Relaxed structures: MoAlB

In MoAlB, one Al atom in 10 was replaced by Zn or Pb. All runs used one cell of 30 atoms, in which the atoms and the lattice relaxed.

MoAlB (C2/c), relaxed in PBEsol (GPAW):
{"group": "C2/c", "cell": {"a": 3.189, "b": 13.984, "c": 3.09, "beta": 90.02}, "sites": [["Al", "4e", 0, 0.3018, 0.75], ["B", "4e", 0, 0.4667, 0.75], ["Mo", "4e", 0, 0.0889, 0.75]]}

Zn substituting for Al in MoAlB (C2/c), 1 in 10, relaxed in PBEsol (GPAW):
30
Lattice="-3.1834 0 -6.173 6.3674 0 -3.0869 -1.5917 -6.9977 -3.0865" pbc="T T T"
Mo 1.587 -5.753 -11.575
B -0.001 -6.535 -10.036
Al 0.029 -4.206 -9.993
Mo -1.591 -5.753 -8.483
Mo 1.592 -5.794 -8.488
Zn 1.592 -2.801 -8.488
B 1.592 -0.484 -8.488
Al 0.04 -4.206 -6.974
Al 3.155 -4.206 -6.983
B -3.185 -6.53 -6.946
B 0.002 -6.53 -6.943
B 3.185 -6.535 -6.94
Al -3.223 -4.206 -6.916
Mo -0.006 -1.231 -6.936
Mo 3.192 -1.238 -6.943
Mo -1.592 -5.753 -5.406
Mo 1.597 -5.753 -5.401
Al -1.578 -2.777 -5.416
Al 1.606 -2.779 -5.389
Al 4.762 -2.779 -5.415
B -1.593 -0.465 -5.402
B 1.59 -0.474 -5.401
B 4.778 -0.474 -5.402
B 0 -6.529 -3.858
Al 0 -4.227 -3.858
Mo 0 -1.238 -3.858
Mo 3.175 -1.238 -3.86
Al 1.578 -2.777 -2.3
B 1.594 -0.465 -2.314
Mo 0.007 -1.231 -0.781

Pb substituting for Al in MoAlB (C2/c), 1 in 10, relaxed in PBEsol (GPAW):
30
Lattice="-3.2105 0 -6.2371 6.4171 0 -3.1165 -1.6053 -7.0669 -3.1185" pbc="T T T"
Mo 1.618 -5.809 -11.68
B -0.001 -6.598 -10.126
Mo -1.594 -5.819 -8.588
Mo 1.602 -5.829 -8.574
Pb 1.602 -2.912 -8.574
B 1.602 -0.366 -8.574
Al -3.122 -4.314 -7.091
B -3.208 -6.603 -7.015
B -0.004 -6.603 -7.017
B 3.206 -6.598 -7.023
Mo -0.021 -1.228 -6.996
Mo 3.226 -1.23 -6.994
Al -0.091 -4.314 -6.941
Al 3.279 -4.312 -6.933
Mo 1.587 -5.809 -5.469
Al 4.835 -2.776 -5.478
B -1.597 -0.464 -5.457
B 1.608 -0.463 -5.454
B 4.807 -0.463 -5.458
Mo -1.619 -5.819 -5.445
Al -1.594 -2.773 -5.436
Al 1.58 -2.776 -5.434
Al 3.136 -4.312 -3.979
B -0.001 -6.601 -3.898
Al -0.001 -4.288 -3.898
Mo -0.001 -1.232 -3.898
Mo 3.189 -1.23 -3.917
Al 1.592 -2.773 -2.359
B 1.595 -0.464 -2.338
Mo 0.019 -1.228 -0.799
